Relaxed structures: EuBi2O4Br

In EuBi2O4Br, every Br atom was replaced by Cl or I. Each began in the structure of EuBi2O4Br, and the atoms and the lattice relaxed within its symmetry.

EuBi2O4Cl (P4/mmm), spin-polarized, relaxed in PBE (VASP):
{"group": "P4/mmm", "cell": {"a": 3.929, "c": 9.154}, "sites": [["Bi", "2h", 0.5, 0.5, 0.2789], ["Cl", "1b", 0, 0, 0.5], ["Eu", "1a", 0, 0, 0], ["O", "4i", 0, 0.5, 0.1577]]}

EuBi2O4I (P4/mmm), spin-polarized, relaxed in PBE (VASP):
{"group": "P4/mmm", "cell": {"a": 3.981, "c": 9.789}, "sites": [["Bi", "2h", 0.5, 0.5, 0.2577], ["Eu", "1a", 0, 0, 0], ["I", "1b", 0, 0, 0.5], ["O", "4i", 0, 0.5, 0.1465]]}

EuBi2O4Cl (P4/mmm), held on the lattice of EuBi2O4Br, spin-polarized, relaxed in PBE (VASP):
{"group": "P4/mmm", "cell": {"a": 3.949, "c": 9.414}, "sites": [["Bi", "2h", 0.5, 0.5, 0.2723], ["Cl", "1b", 0, 0, 0.5], ["Eu", "1a", 0, 0, 0], ["O", "4i", 0, 0.5, 0.1544]]}
